Monoclinic Ge3N2P2 from first principles

The starting structure is that of Si3N4 (P6_3/m), with Si replaced by Ge and half of the N replaced by P in one ordered arrangement.

Method
Structure relaxed by PBEsol in our DFT code. Also run on that structure: the hybrid HSE03 (our DFT code). Relaxed separately: the machine-learned potential PET-OMat-S.

Computing times, on virtual CPUs of a shared Intel Xeon (Granite Rapids) server
Method | k-points | One run
PBEsol (our DFT code) | 4×9×5 | 3.1 min on 1 CPU
r2SCAN (VASP) | 4×9×5 | not given
HSE03 (our DFT code) | 2×5×3 | 12 min on 1 CPU
PET-OMat-S | n/a | under 1 s on 1 CPU
One run is the wall time to compute the 14-atom cell from scratch, at fixed geometry with those k-points, plus any analysis of its bands, orbitals and charges, which differs between methods.

The HSE03 k-mesh misses a band edge, which was reached by a step of 0.10 eV along the PBEsol bands. The formation energy's elemental references include orthorhombic P.

Properties
Property | Method and value
Band gap (eV) | PBEsol gives 0.16, HSE03 gives 0.75
Formation energy (eV/atom) | PBEsol gives 0.168, PET-OMat-S gives 0.191
Volume per atom (Å³) | PBEsol gives 16.72, PET-OMat-S gives 17.28
Bulk modulus (GPa) | PET-OMat-S gives 76

Local-orbital LDA in the program CP2K disagrees on the formation energy, giving 0.033 eV/atom.

Stability
At 0 K, PBEsol finds no imaginary vibration at the zone centre, though PET-OMat-S finds it unstable, with imaginary vibration at the zone centre (down to 86i cm⁻¹). In PBEsol it is unstable against its elements.

Structure
data_Ge3N2P2
_symmetry_space_group_name_H-M 'P21/m'
_symmetry_Int_Tables_number 11
_cell_length_a 8.024
_cell_length_b 3.592
_cell_length_c 8.983
_cell_angle_alpha 90
_cell_angle_beta 115.34
_cell_angle_gamma 90
loop_
_atom_site_label
_atom_site_fract_x
_atom_site_fract_y
_atom_site_fract_z
N1 0.3592 0.25 0.696
N2 0.6189 0.25 0.5957
P1 0.2105 0.25 0.0375
P2 0.021 0.25 0.2869
Ge1 0.1704 0.25 0.7603
Ge2 0.3322 0.25 0.4798
Ge3 0.3842 0.75 0.1874